Relaxed structures: WMo3Te8

Biaxial strain was applied to WMo3Te8 in the (010) plane. Positive strain is tensile. Indices refer to the conventional cell of the ordered crystal (Imm2). On the hexagonal axes of the simpler crystal in which Mo and W aren't told apart, (010) is of the type {0001}. The atoms and the rest of the lattice relaxed, so that the only stress is the imposed one.

WMo3Te8 (Imm2), -1.5% biaxial strain in the (010) plane, relaxed in r2SCAN+rVV10:
{"group": "Imm2", "cell": {"a": 3.489, "b": 28.592, "c": 6.043}, "sites": [["Mo", "2a", 0, 0, 0.6676], ["Mo", "4d", 0, 0.25, 0.3333], ["Te", "4d", 0, 0.0634, 0.3339], ["Te", "4d", 0, 0.1866, 0.6666], ["Te", "4d", 0, 0.3135, 0.6666], ["Te", "4d", 0, 0.4364, 0.333], ["W", "2b", 0, 0.5, 0.6658]]}

WMo3Te8 (Imm2), -1.5% biaxial strain in the (010) plane, relaxed in rVV10:
{"group": "Imm2", "cell": {"a": 3.545, "b": 28.7, "c": 6.14}, "sites": [["Mo", "2a", 0, 0, 0.6677], ["Mo", "4d", 0, 0.25, 0.3333], ["Te", "4d", 0, 0.0643, 0.334], ["Te", "4d", 0, 0.1857, 0.6666], ["Te", "4d", 0, 0.3143, 0.6666], ["Te", "4d", 0, 0.4355, 0.3329], ["W", "2b", 0, 0.5, 0.6657]]}

WMo3Te8 (Imm2), +1.5% biaxial strain in the (010) plane, relaxed in rVV10:
{"group": "Imm2", "cell": {"a": 3.653, "b": 28.211, "c": 6.327}, "sites": [["Mo", "2a", 0, 0, 0.6676], ["Mo", "4d", 0, 0.25, 0.3333], ["Te", "4d", 0, 0.064, 0.3336], ["Te", "4d", 0, 0.186, "2/3"], ["Te", "4d", 0, 0.314, 0.6666], ["Te", "4d", 0, 0.4359, 0.3332], ["W", "2b", 0, 0.5, 0.6657]]}

WMo3Te8 (Imm2), +3% biaxial strain in the (010) plane, relaxed in r2SCAN+rVV10:
{"group": "Imm2", "cell": {"a": 3.648, "b": 27.937, "c": 6.319}, "sites": [["Mo", "2a", 0, 0, 0.6677], ["Mo", "4d", 0, 0.25, 0.3333], ["Te", "4d", 0, 0.0628, 0.3333], ["Te", "4d", 0, 0.1871, 0.6666], ["Te", "4d", 0, 0.3129, 0.6666], ["Te", "4d", 0, 0.437, 0.3336], ["W", "2b", 0, 0.5, 0.6657]]}

WMo3Te8 (Imm2), +3% biaxial strain in the (010) plane, relaxed in rVV10:
{"group": "Imm2", "cell": {"a": 3.707, "b": 27.981, "c": 6.42}, "sites": [["Mo", "2a", 0, 0, 0.6677], ["Mo", "4d", 0, 0.25, 0.3333], ["Te", "4d", 0, 0.0638, 0.3334], ["Te", "4d", 0, 0.1861, 0.6666], ["Te", "4d", 0, 0.3139, 0.6666], ["Te", "4d", 0, 0.436, 0.3334], ["W", "2b", 0, 0.5, 0.6657]]}

WMo3Te8 (Imm2), +3% biaxial strain in the (010) plane, other dimensions held, relaxed in r2SCAN+rVV10:
{"group": "Imm2", "cell": {"a": 3.648, "b": 28.368, "c": 6.319}, "sites": [["Mo", "2a", 0, 0, 0.6675], ["Mo", "4d", 0, 0.25, 0.3334], ["Te", "4d", 0, 0.0619, 0.3331], ["Te", "4d", 0, 0.188, 0.6669], ["Te", "4d", 0, 0.312, 0.6668], ["Te", "4d", 0, 0.4379, 0.3334], ["W", "2b", 0, 0.5, 0.6655]]}

WMo3Te8 (Imm2), +3% biaxial strain in the (010) plane, other dimensions held, relaxed in rVV10:
{"group": "Imm2", "cell": {"a": 3.707, "b": 28.445, "c": 6.42}, "sites": [["Mo", "2a", 0, 0, 0.6679], ["Mo", "4d", 0, 0.2501, 0.333], ["Te", "4d", 0, 0.0629, 0.3337], ["Te", "4d", 0, 0.187, 0.666], ["Te", "4d", 0, 0.3129, 0.6667], ["Te", "4d", 0, 0.437, 0.3337], ["W", "2b", 0, 0.5, 0.6659]]}
